Relaxed structures: CsKMnH6

Films of CsKMnH6 with (110) faces were cut to different thicknesses. Each has the bulk's composition, and bare surfaces. The in-plane lattice was held at the bulk's, and all atoms relaxed.

The (110) surface of CsKMnH6 (F-43m), 6.0 Å film, spin-polarized, relaxed in PBEsol (GPAW):
18
Lattice="8.4926 0 0 0 6.0052 0 0 0 18.3376" pbc="T T F"
H 4.51 1.698 6.845
H 4.51 4.307 6.845
Cs 2.099 0 7.271
H 2.634 3.003 7.606
Mn 4.285 3.003 7.811
H 5.886 3.003 8.143
K 6.033 0 8.182
H 4.131 1.931 9.054
H 4.131 4.075 9.054
H 8.377 1.072 9.284
H 8.377 4.933 9.284
H 1.639 0 10.195
K 1.787 3.003 10.156
Mn 0.039 0 10.527
H 6.881 0 10.731
Cs 6.345 3.003 11.066
H 0.263 1.304 11.493
H 0.263 4.701 11.493

The (110) surface of CsKMnH6 (F-43m), 9.0 Å film, spin-polarized, relaxed in PBEsol (GPAW):
27
Lattice="8.4926 0 0 0 6.0052 0 0 0 21.3495" pbc="T T F"
H 4.367 1.683 6.711
H 4.367 4.323 6.711
Cs 2.05 0 7.438
H 2.565 3.003 7.745
Mn 4.222 3.003 7.673
H 5.853 3.003 7.835
K 5.995 0 8.039
H 4.214 1.935 8.923
H 4.214 4.071 8.923
H 0.101 1.156 9.502
H 0.101 4.849 9.502
Mn 0.059 0 10.675
H 1.694 0 10.675
H 6.889 0 10.675
K 2.216 3.003 10.675
Cs 6.465 3.003 10.675
H 0.101 1.156 11.847
H 0.101 4.849 11.847
H 4.214 1.935 12.426
H 4.214 4.071 12.426
K 5.995 0 13.311
H 5.853 3.003 13.514
H 2.565 3.003 13.605
Mn 4.222 3.003 13.677
Cs 2.05 0 13.912
H 4.367 1.683 14.639
H 4.367 4.323 14.639

The (110) surface of CsKMnH6 (F-43m), 12.0 Å film, spin-polarized, relaxed in PBEsol (GPAW):
36
Lattice="8.4926 0 0 0 6.0052 0 0 0 24.3614" pbc="T T F"
H 4.413 1.692 6.738
H 4.413 4.313 6.738
Cs 2.04 0 7.291
H 2.56 3.003 7.682
Mn 4.222 3.003 7.705
H 5.837 3.003 7.95
K 5.98 0 8.119
H 4.162 1.929 8.953
H 4.162 4.076 8.953
H 8.391 1.085 9.283
H 8.391 4.92 9.283
H 1.673 0 10.362
K 2.082 3.003 10.443
Mn 0.04 0 10.51
Cs 6.391 3.003 10.836
H 6.919 0 10.885
H 0.255 1.261 11.539
H 0.255 4.745 11.539
H 4.501 1.742 12.822
H 4.501 4.263 12.822
Cs 2.145 0 13.525
H 2.673 3.003 13.477
K 6.328 0 13.918
Mn 4.287 3.003 13.851
H 5.92 3.003 13.999
H 4.145 1.917 15.079
H 4.145 4.088 15.079
H 8.408 1.073 15.409
H 8.408 4.932 15.409
K 1.734 3.003 16.243
H 1.591 0 16.411
H 6.807 0 16.679
Mn 8.469 0 16.656
Cs 6.287 3.003 17.071
H 0.167 1.311 17.623
H 0.167 4.694 17.623
